Relaxed structures: InSe

Sheets with different numbers of (0001) layers were taken from layered InSe, stacked as in the bulk. Each sheet stands free in vacuum, and its atoms and in-plane lattice relaxed.

A sheet of InSe (P63/mmc), 1 layer, relaxed in PBE+D3(BJ) (VASP):
4
Lattice="4.0272 0 0 -2.0136 3.4876 0 0 0 18.3712" pbc="T T F"
Se 2.014 1.163 6.491
In 0 2.325 7.788
In 0 2.325 10.583
Se 2.014 1.163 11.881

A sheet of InSe (P63/mmc), 2 layers, relaxed in PBE+D3(BJ) (VASP):
8
Lattice="4.0304 0 0 -2.0152 3.4904 0 0 0 26.758" pbc="T T F"
Se 2.015 1.163 6.495
In 0 2.327 7.79
In 0 2.327 10.584
Se 2.015 1.163 11.874
Se 0 2.327 14.884
In 2.015 1.163 16.174
In 2.015 1.163 18.968
Se 0 2.327 20.263

A sheet of InSe (P63/mmc), 3 layers, relaxed in PBE+D3(BJ) (VASP):
12
Lattice="4.0314 0 0 -2.0157 3.4913 0 0 0 35.1447" pbc="T T F"
Se 2.016 1.164 6.508
In 0 2.328 7.803
In 0 2.328 10.596
Se 2.016 1.164 11.885
Se 0 2.328 14.887
In 2.016 1.164 16.176
In 2.016 1.164 18.969
Se 0 2.328 20.257
Se 2.016 1.164 23.26
In 0 2.328 24.549
In 0 2.328 27.342
Se 2.016 1.164 28.636
